Relaxed structures: NaAgClBr

In NaAgClBr, every Ag atom was replaced by Cu or Au. Each began in the structure of NaAgClBr, and the atoms and the lattice relaxed within its symmetry.

NaAuClBr (R3m), held on the lattice of NaAgClBr, relaxed in PBE (VASP):
{"group": "R3m", "cell": {"a": 4.145, "c": 19.698}, "sites": [["Au", "3a", 0, 0, 0.498], ["Br", "3a", 0, 0, 0.7587], ["Cl", "3a", 0, 0, 0.2525], ["Na", "3a", 0, 0, 0.9908]]}
